Magnetic moments of Cs2NaCrF6 (R-3m)

The starting structure is Materials Project mp-557047.

VASP relaxed the atoms and the lattice in PBE+U, with PBE PAW potentials (F, Na_pv, Cr_pv, Cs_sv), a 520 eV cutoff, Gaussian smearing of 0.05 eV, U = 3.7 eV on Cr d and 4×4×4 k-points along the computed cell's own vectors. r2SCAN was run once at that geometry, with no U, from the same starting spins. Its potential for Cr has the 3p shell in the core. The spins are collinear and spin–orbit coupling is left out, so no moment has an orbital part. An atom's moment is the part within a sphere round it, so the atoms' moments needn't add up to the cell's. In a test, such moments on V to Ni lay typically 0.2 to 0.4 μB from measured ordered moments. In a test, a search of spin orders like the one below ended with antiparallel spins for three in four known antiferromagnets, and with parallel ones for seven in eight ferromagnets.

Computing times, on virtual CPUs of a shared Intel Xeon server
Method | k-points | Work | Runs | Total CPU time
PBE+U (VASP) | 4×4×4 | 1 cell of 20 atoms, relaxed | 3 | 1.8 h
r2SCAN (VASP) | 4×4×4 | 1 cell of 20 atoms, fixed geometry | 1 | 88 min
A total includes any relaxation, mostly from another method's geometry, and further runs for band edges, spin states, other properties or references, whose cells and meshes can differ.

The PBE+U formation energy is against the pure elements, each relaxed by the same method but with no U on Cr. It includes the fitted corrections of Wang et al. (2021) that the Materials Project uses: −0.462 eV for each F and −1.999 eV for each Cr. In a test on known compounds, such values lay typically 0.05 eV per atom from measured enthalpies, and over 0.18 in one case of ten. It doesn't show whether the crystal is stable against other compounds.

Net spin moment of the 20-atom cell: PBE+U gives 6.00 μB, r2SCAN gives 6.00 μB
Formation energy: PBE+U gives −3.121 eV/atom
Volume: PBE+U gives 18.08 Å³ per atom

In PBE+U the state given has parallel spins, and a gap at the computed k-points. Its spins started with sizes of 4 μB on Cr. The crystal was first relaxed from a start with parallel spins, and one other pattern of signs was then tried at that geometry. The first state is the one given. The other had antiparallel spins that cancel, and lay within 1 meV per atom of Cr of it, above or below. So small a difference leaves the true order open. The relaxation kept the symmetry of the atoms and their starting spins. Any distortions of under 0.02 Å were then averaged out.

The crystal is trigonal (R-3m). Its 20-atom cell in extended XYZ format, in Å:
20
Lattice="-6.359 0 0 3.1795 -5.5071 0 3.1795 1.8357 10.3258" pbc="T T T"
F -3.18 -3.888 1.119
F -1.402 -0.809 1.119
F -4.957 -0.809 1.119
F 4.957 -2.862 9.206
F 3.18 0.217 9.206
F 1.402 -2.862 9.206
F 3.18 -3.399 6.343
F -1.826 -1.054 6.343
F 1.826 -2.617 3.982
F -3.18 -0.272 3.982
F -1.826 -2.617 3.982
F 1.826 -1.054 6.343
Na -3.18 -1.836 2.164
Na 3.18 -1.836 8.162
Cr 0 0 0
Cr 3.18 -1.836 5.163
Cs 0 -3.671 1.595
Cs 0 0 8.73
Cs 0 -3.671 6.36
Cs 0 0 3.966

Spin moments in μB, in the same order of atoms:
PBE+U: 0.00 0.00 0.00 0.00 0.00 0.00 0.00 0.00 0.00 0.00 0.00 0.00 0.00 0.00 2.91 2.91 0.00 0.00 0.00 0.00
r2SCAN: 0.01 0.01 0.01 0.01 0.01 0.01 0.01 0.01 0.01 0.01 0.01 0.01 0.00 0.00 2.87 2.86 0.00 0.00 0.00 0.00

The measured lattice constant a is 6.243 Å (Babel and Haegele, 1976; one of 2 reports), while PBE+U gives 6.359 Å. The measured lattice constant c is 30 Å (Babel and Haegele, 1976; one of 2 reports), while PBE+U gives 30.978 Å.